Relaxed structures: SnGeTe2

In SnGeTe2, one Sn atom in 9 (site 2 of 3) was replaced by Sb, Tl or Bi. All runs used one cell of 36 atoms, in which the atoms and the lattice relaxed.

SnGeTe2 (C2), relaxed in r2SCAN (our DFT code):
{"group": "C2", "cell": {"a": 7.542, "b": 13.849, "c": 7.583, "beta": 110.91}, "sites": [["Ge", "2a", 0, 0.3456, 0], ["Ge", "2a", 0, 0.6877, 0], ["Ge", "2b", 0, 0.8464, 0.5], ["Sn", "2a", 0, 0.0133, 0], ["Sn", "2b", 0, 0.1749, 0.5], ["Sn", "2b", 0, 0.5137, 0.5], ["Te", "4c", 0.2432, 0.6615, 0.7557], ["Te", "4c", 0.2433, 0.8197, 0.2433], ["Te", "4c", 0.2487, 0.478, 0.2494]]}

SnGeTe2 (C2), relaxed in LDA (CP2K):
{"group": "C2", "cell": {"a": 7.409, "b": 13.189, "c": 7.487, "beta": 110.4}, "sites": [["Ge", "2a", 0, 0.3418, 0], ["Ge", "2a", 0, 0.6794, 0], ["Ge", "2b", 0, 0.8446, 0.5], ["Sn", "2a", 0, 0.0115, 0], ["Sn", "2b", 0, 0.1713, 0.5], ["Sn", "2b", 0, 0.5099, 0.5], ["Te", "4c", 0.2425, 0.6659, 0.7547], ["Te", "4c", 0.2428, 0.8215, 0.243], ["Te", "4c", 0.2468, 0.4835, 0.2473]]}

Sb substituting for Sn (site 2 of 3) in SnGeTe2 (C2), 1 in 9, relaxed in r2SCAN (our DFT code):
36
Lattice="1.1704 -6.865 7.0845 1.1704 6.865 7.0845 -10.1567 0 7.2245" pbc="T T T"
Ge -1.291 -2.106 3.558
Te -0.05 -0.27 5.345
Te -3.918 2.225 5.411
Te -0.04 4.402 5.371
Sn 1.148 -6.731 7.058
Ge -2.605 -4.322 7.131
Ge 1.172 -2.11 7.092
Sn -2.605 0.172 7.131
Ge 1.136 2.593 7.104
Ge -6.382 -2.11 7.17
Te -1.403 -2.486 8.842
Te -5.161 -0.27 8.917
Te -8.86 2.195 8.943
Te -1.293 2.225 8.851
Te -5.17 4.402 8.891
Te -1.379 6.571 8.887
Sn -3.913 -6.69 10.688
Sn -7.684 -4.487 10.743
Sn -0.158 -4.473 10.664
Ge -3.919 -2.106 10.704
Sn -0.127 0.175 10.659
Sb -7.684 0.269 10.743
Sn -3.882 2.392 10.683
Te -6.418 -2.456 12.529
Te -2.661 -0.294 12.46
Te -6.507 2.195 12.544
Te 1.042 2.216 12.453
Te -2.637 4.379 12.505
Te -6.447 6.557 12.497
Ge -5.176 -4.272 14.243
Ge -1.435 -2.115 14.216
Sn -5.188 0.134 14.289
Te -3.912 2.216 15.978
Te -7.779 4.409 16.042
Te -7.75 -0.308 16.075
Ge -6.513 -2.119 17.828

Sb substituting for Sn (site 2 of 3) in SnGeTe2 (C2), 1 in 9, relaxed in PBEsol (our DFT code):
36
Lattice="1.1322 -6.6381 7.0096 1.1322 6.6381 7.0096 -9.9285 0 7.1651" pbc="T T T"
Ge -1.259 -2.07 3.54
Te -0.132 -4.409 5.329
Te 0.001 -0.18 5.317
Te -0.025 4.295 5.326
Ge -2.555 -4.278 7.061
Ge -6.266 -2.172 7.098
Sn -2.555 0.177 7.061
Te -4.977 -4.409 8.794
Te -1.384 -2.363 8.763
Te -5.111 -0.18 8.806
Te -1.265 2.258 8.776
Te -5.084 4.295 8.797
Te -1.368 6.427 8.784
Sn -3.846 -6.54 10.576
Sn -0.14 -4.41 10.551
Ge -3.85 -2.07 10.583
Sb -7.519 0.113 10.644
Sn -0.131 0.098 10.557
Sn -3.837 2.228 10.582
Te -2.61 -0.212 12.348
Te -2.712 -4.38 12.356
Te -6.314 -2.333 12.39
Te -6.404 2.276 12.414
Te -2.593 4.275 12.369
Te -6.285 6.442 12.431
Ge -5.123 -4.284 14.107
Ge -1.422 -2.138 14.071
Sn -5.123 0.112 14.109
Sn -8.783 -6.527 14.189
Ge -8.772 -2.172 14.19
Ge -8.783 2.355 14.191
Te -7.502 -4.362 15.884
Te -7.62 -0.196 15.866
Te -7.592 4.305 15.908
Ge -6.387 -2.077 17.654
Sn -6.387 2.19 17.654

Sb substituting for Sn (site 2 of 3) in SnGeTe2 (C2), 1 in 9, relaxed in LDA (CP2K):
36
Lattice="1.1709 -6.5638 7.0082 1.1709 6.5638 7.0082 -9.9579 0 7.113" pbc="T T T"
Ge -1.268 -2.038 3.518
Te -0.019 -0.193 5.302
Te -0.019 4.221 5.305
Sn 1.156 -6.439 6.984
Ge -2.539 -4.227 7.043
Sn -2.539 0.153 7.043
Ge 1.149 2.366 7.008
Ge -6.256 -2.086 7.07
Te -1.359 -2.35 8.743
Te -4.958 -4.382 8.79
Te -5.058 -0.193 8.784
Te -8.683 2.169 8.809
Te -1.242 2.186 8.755
Te -5.059 4.221 8.781
Te -1.34 6.35 8.764
Sn -0.111 -4.328 10.528
Sn -0.097 0.123 10.533
Sn -3.809 -6.441 10.562
Sn -7.518 -4.333 10.6
Ge -3.81 -2.038 10.569
Sb -7.518 0.154 10.6
Sn -3.795 2.235 10.567
Te -2.664 -4.378 12.34
Te -2.566 -0.214 12.33
Te 1.052 2.182 12.305
Te -6.276 -2.319 12.374
Te -6.353 2.169 12.39
Te -2.547 4.214 12.351
Te -6.283 6.343 12.359
Ge -5.056 -4.198 14.086
Ge -8.779 -2.086 14.129
Ge -1.368 -2.079 14.051
Sn -5.063 0.125 14.11
Te -7.581 -0.221 15.849
Te -7.588 4.245 15.834
Ge -6.347 -2.042 17.608

Tl substituting for Sn (site 2 of 3) in SnGeTe2 (C2), 1 in 9, relaxed in r2SCAN (our DFT code):
36
Lattice="1.1844 -6.8195 7.1083 1.1844 6.8195 7.1083 -10.1342 0 7.2248" pbc="T T T"
Sn -1.297 2.322 3.647
Ge -1.415 -2.092 3.671
Te -0.121 -0.282 5.355
Te -3.894 2.197 5.425
Te -0.017 4.38 5.39
Sn 1.152 -6.591 7.131
Ge -2.588 -4.268 7.147
Sn -2.588 0.113 7.147
Te -1.401 -2.452 8.903
Te -5.056 -0.282 8.939
Te -1.283 2.197 8.869
Te -5.16 4.38 8.904
Te -1.397 6.56 8.912
Ge -3.762 -2.092 10.623
Sn -3.88 2.322 10.647
Sn -3.904 -6.65 10.749
Sn -0.088 0.169 10.653
Sn -7.656 -4.448 10.759
Tl -7.656 0.081 10.759
Te -2.596 -0.259 12.491
Te 1.051 2.239 12.467
Te -2.591 4.368 12.5
Te -6.447 6.553 12.54
Te -6.398 -2.476 12.626
Te -6.412 2.345 12.642
Ge -8.786 -2.217 14.34
Ge -1.404 -2.103 14.255
Sn -5.144 0.229 14.271
Ge -8.896 2.516 14.269
Ge -5.341 4.603 14.287
Ge -5.231 -4.303 14.358
Te -7.715 -4.474 15.986
Te -3.859 2.239 16.044
Te -7.728 4.343 16.002
Te -7.68 -0.267 16.087
Ge -6.471 -2.079 17.868

Tl substituting for Sn (site 2 of 3) in SnGeTe2 (C2), 1 in 9, relaxed in PBEsol (our DFT code):
36
Lattice="1.1933 -6.5487 7.0556 1.1933 6.5487 7.0556 -9.9665 0 7.1306" pbc="T T T"
Ge -1.306 -2.062 3.566
Sn -1.241 2.178 3.576
Te -0.12 -4.321 5.32
Te -0.073 -0.197 5.328
Te 0.002 4.259 5.343
Sn 1.189 -6.393 7.072
Ge -2.527 -4.236 7.081
Sn -2.527 0.087 7.081
Te -4.934 -4.321 8.841
Te -1.333 -2.319 8.798
Te -4.981 -0.197 8.833
Te -1.227 2.223 8.805
Te -5.055 4.259 8.818
Te -1.34 6.381 8.801
Sn -3.792 -6.454 10.636
Sn -7.51 -4.343 10.646
Ge -3.747 -2.062 10.595
Tl -7.51 0.031 10.646
Sn -0.068 0.094 10.58
Sn -3.813 2.178 10.585
Te -2.634 -4.326 12.412
Te -2.52 -0.168 12.416
Te -2.527 4.23 12.419
Te -6.27 6.382 12.431
Te -6.215 -2.352 12.496
Te -6.317 2.305 12.492
Ge -1.333 -2.112 14.136
Sn -5.049 0.156 14.144
Ge -5.057 -4.252 14.191
Ge -8.707 -2.168 14.197
Ge -8.77 2.296 14.156
Ge -5.119 4.381 14.15
Te -7.51 -4.244 15.856
Te -7.557 -0.167 15.916
Te -7.611 4.197 15.852
Ge -6.317 -2.041 17.701

Tl substituting for Sn (site 2 of 3) in SnGeTe2 (C2), 1 in 9, relaxed in LDA (CP2K):
36
Lattice="1.1834 -6.5493 7.0105 1.1834 6.5493 7.0105 -9.9336 0 7.0933" pbc="T T T"
Ge -1.308 -2.045 3.55
Sn -1.235 2.204 3.558
Te -0.079 -0.211 5.292
Te -0.004 4.241 5.309
Sn 1.175 -6.373 7.027
Ge -2.522 -4.213 7.038
Sn -2.522 0.092 7.038
Te -1.234 2.182 8.748
Te -4.929 -4.352 8.792
Te -1.331 -2.334 8.751
Te -4.965 -0.211 8.785
Te -5.041 4.241 8.767
Te -1.337 6.367 8.755
Ge -3.736 -2.045 10.526
Sn -0.072 0.118 10.513
Sn -3.809 2.204 10.518
Sn -3.789 -6.431 10.574
Sn -7.489 -4.313 10.585
Tl -7.489 0.042 10.585
Te -2.627 -4.367 12.339
Te -2.524 -0.182 12.332
Te 1.067 2.197 12.295
Te -2.53 4.216 12.336
Te -6.21 -2.356 12.411
Te -6.29 2.272 12.419
Te -6.261 6.366 12.352
Ge -1.339 -2.08 14.049
Ge -5.049 -4.229 14.101
Ge -8.676 -2.152 14.124
Sn -5.036 0.176 14.059
Ge -8.745 2.32 14.079
Ge -5.118 4.398 14.056
Te -7.505 -4.278 15.761
Te -7.533 -0.183 15.828
Te -7.585 4.194 15.769
Ge -6.306 -2.025 17.595

Bi substituting for Sn (site 2 of 3) in SnGeTe2 (C2), 1 in 9, relaxed in r2SCAN (our DFT code):
36
Lattice="1.1399 -6.933 7.086 1.1399 6.933 7.086 -10.149 0 7.2678" pbc="T T T"
Ge -1.225 -2.141 3.487
Te -0.069 -0.328 5.346
Te -3.88 2.245 5.403
Te -0.052 4.467 5.376
Ge -2.623 -4.37 7.147
Ge -6.286 -2.186 7.087
Sn -2.623 0.204 7.147
Ge 1.135 2.633 7.074
Ge 1.04 -2.186 7.206
Te -1.384 -2.533 8.834
Te -5.177 -0.328 8.947
Te -1.366 2.245 8.891
Te -5.194 4.467 8.917
Te -1.373 6.64 8.879
Sn -3.902 -6.757 10.693
Sn -0.18 -4.525 10.7
Sn -0.204 0.176 10.686
Sn -3.926 2.408 10.679
Sn -7.698 -4.555 10.78
Ge -4.021 -2.141 10.806
Bi -7.698 0.242 10.781
Te -6.412 -2.491 12.521
Te -2.733 -0.293 12.501
Te 0.986 2.224 12.454
Te -2.722 4.4 12.545
Te -6.434 6.625 12.52
Te -6.556 2.309 12.654
Ge -1.483 -2.116 14.233
Sn -8.983 -6.762 14.319
Ge -5.241 -4.3 14.305
Sn -5.272 0.171 14.328
Te -7.699 -4.624 15.993
Te -3.953 2.224 16.011
Te -7.821 -0.308 16.127
Te -7.843 4.442 16.126
Ge -6.558 -2.109 17.867

Bi substituting for Sn (site 2 of 3) in SnGeTe2 (C2), 1 in 9, relaxed in PBEsol (our DFT code):
36
Lattice="1.1354 -6.6559 7.0267 1.1354 6.6559 7.0267 -9.9467 0 7.1809" pbc="T T T"
Ge -1.26 -2.084 3.524
Te -0.135 -4.421 5.338
Te -0.039 -0.195 5.341
Te -0.03 4.306 5.332
Ge 1.13 -2.164 7.049
Ge 1.13 2.35 7.017
Ge -2.559 -4.282 7.078
Ge -6.247 -2.164 7.107
Sn -2.559 0.192 7.078
Te -4.982 -4.421 8.819
Te -1.389 -2.366 8.782
Te -5.078 -0.195 8.815
Te -1.269 2.268 8.801
Te -5.087 4.306 8.824
Te -1.365 6.442 8.801
Sn -3.847 -6.548 10.601
Sn -0.144 -4.411 10.57
Ge -3.857 -2.084 10.633
Sn -0.135 0.107 10.582
Sn -3.838 2.245 10.613
Bi -7.532 0.101 10.669
Te -2.712 -4.388 12.382
Te -6.31 -2.375 12.439
Te -2.617 -0.214 12.382
Te -2.592 4.29 12.401
Te -6.4 2.304 12.469
Te -6.29 6.452 12.456
Ge -1.423 -2.132 14.105
Sn -8.798 -6.537 14.212
Ge -5.112 -4.306 14.166
Sn -5.131 0.119 14.152
Te -7.528 -4.352 15.895
Te -7.639 -0.204 15.908
Te -7.619 4.281 15.925
Ge -6.397 -2.077 17.695
Sn -6.397 2.19 17.695

Bi substituting for Sn (site 2 of 3) in SnGeTe2 (C2), 1 in 9, relaxed in LDA (CP2K):
36
Lattice="1.1712 -6.5775 7.0192 1.1712 6.5775 7.0192 -9.9725 0 7.126" pbc="T T T"
Ge -1.276 -2.046 3.512
Te -0.049 -0.201 5.319
Te -0.021 4.228 5.31
Sn 1.157 -6.446 6.99
Ge 1.165 -2.087 7.03
Ge 1.14 2.359 7.005
Ge -2.543 -4.232 7.055
Ge -6.252 -2.087 7.079
Sn -2.543 0.165 7.055
Te -4.964 -4.391 8.808
Te -1.359 -2.352 8.751
Te -5.038 -0.201 8.79
Te -1.249 2.194 8.772
Te -5.066 4.228 8.799
Te -1.344 6.362 8.776
Sn -0.111 -4.333 10.538
Sn -0.101 0.125 10.55
Sn -3.814 -6.452 10.579
Sn -7.53 -4.353 10.618
Ge -3.811 -2.046 10.598
Bi -7.53 0.138 10.618
Sn -3.804 2.245 10.59
Te 1.049 2.186 12.321
Te -2.667 -4.384 12.356
Te -6.272 -2.347 12.399
Te -2.572 -0.215 12.352
Te -6.347 2.206 12.44
Te -2.556 4.225 12.377
Te -6.291 6.355 12.382
Ge -5.055 -4.219 14.123
Ge -1.372 -2.08 14.074
Sn -5.072 0.132 14.139
Te -7.541 -4.372 15.815
Te -7.597 -0.222 15.873
Te -7.616 4.23 15.856
Ge -6.358 -2.045 17.637
